Relaxed structures: AgTlSnF6

In AgTlSnF6, a fraction x of the F atoms was replaced by Cl. Every composition used one cell of 9 atoms with 6 of these sites, and the atoms and the lattice relaxed.

AgTlSnF6 (P312), relaxed in PBEsol (our DFT code):
{"group": "P312", "cell": {"a": 6.012, "c": 5.533}, "sites": [["Ag", "1d", "1/3", "2/3", 0.5], ["F", "6l", 0.3977, 0.0563, 0.7033], ["Sn", "1f", "2/3", "1/3", 0.5], ["Tl", "1a", 0, 0, 0]]}

AgTlSnF6 (P312), relaxed in optB88-vdW (CP2K):
{"group": "P312", "cell": {"a": 6.19, "c": 5.29}, "sites": [["Ag", "1d", "1/3", "2/3", 0.5], ["F", "6l", 0.4015, 0.0582, 0.7121], ["Sn", "1f", "2/3", "1/3", 0.5], ["Tl", "1a", 0, 0, 0]]}

AgTlSnClF5 (P1), relaxed in PBEsol (our DFT code):
9
Lattice="6.0073 0.2817 -0.4443 -2.7647 5.1539 0.0692 -0.4008 -0.1646 5.8486" pbc="T T T"
Tl 2.908 5.41 -0.173
F 3.775 3.116 1.247
F 3.508 0.322 1.434
F 1.187 1.943 1.641
Sn 2.965 1.867 2.557
Ag -0.106 3.475 2.912
F 4.719 1.842 3.502
F 2.341 3.383 3.675
Cl 2.086 0.289 4.211

AgTlSnClF5 (P1), relaxed in optB88-vdW (CP2K):
9
Lattice="6.1674 0.3779 -0.4984 -2.7532 5.0378 0.0317 -0.4808 -0.2448 5.6279" pbc="T T T"
Tl 5.819 0.346 -0.091
F 4.064 2.881 0.934
F 1.277 2.066 1.361
F 0.659 5.171 1.396
Sn 3.04 1.859 2.327
Ag -0.095 3.313 3.007
F 4.805 1.744 3.318
F 2.56 3.549 3.308
Cl 1.939 0.51 4.089

AgTlSnCl3F3 (P1), relaxed in PBEsol (our DFT code):
9
Lattice="6.6214 -0.3143 0.1197 -3.5865 5.5525 0.1635 0.1126 0.2369 6.1283" pbc="T T T"
Tl 0.662 0.114 0.226
Cl 3.879 0.068 1.515
F 3.935 3.209 2.034
F 1.445 1.887 2.089
Sn 3.13 1.775 3.14
Ag -0.025 3.734 3.25
F 2.408 0.264 4.228
Cl 5.219 1.641 4.402
Cl 2.145 3.343 4.718

AgTlSnCl5F (P1), relaxed in PBEsol (our DFT code):
9
Lattice="6.4295 0.1347 -0.1807 -3.0962 5.7386 -0.2074 -0.163 -0.3196 6.5311" pbc="T T T"
Tl 0.091 0.28 0.418
Cl 4.254 3.261 1.346
Cl 0.625 5.604 1.384
F 1.428 1.925 1.955
Sn 3.138 1.81 2.988
Ag -0.134 3.752 3.214
Cl 5.26 1.798 4.223
Cl 2.287 3.694 4.28
Cl 2.161 0.226 4.585

AgTlSnCl5F (P1), relaxed in optB88-vdW (CP2K):
9
Lattice="6.6335 0.285 -0.0507 -3.0676 5.7076 -0.3225 -0.0466 -0.4002 6.2916" pbc="T T T"
Tl 0.075 0.301 0.635
Cl 4.528 3.235 1.137
Cl 0.658 5.515 1.155
F 1.569 2.096 1.89
Sn 3.347 1.876 2.86
Ag -0.006 3.723 3.205
Cl 5.586 1.706 4.004
Cl 2.636 3.848 4.168
Cl 2.317 0.356 4.569

AgTlSnCl6 (P312), relaxed in PBEsol (our DFT code):
{"group": "P312", "cell": {"a": 6.751, "c": 6.745}, "sites": [["Ag", "1d", "1/3", "2/3", 0.5], ["Cl", "6l", 0.379, 0.027, 0.711], ["Sn", "1f", "2/3", "1/3", 0.5], ["Tl", "1a", 0, 0, 0]]}

AgTlSnCl6 (P312), relaxed in optB88-vdW (CP2K):
{"group": "P312", "cell": {"a": 6.983, "c": 6.489}, "sites": [["Ag", "1d", "1/3", "2/3", 0.5], ["Cl", "6l", 0.3884, 0.0286, 0.7258], ["Sn", "1f", "2/3", "1/3", 0.5], ["Tl", "1a", 0, 0, 0]]}
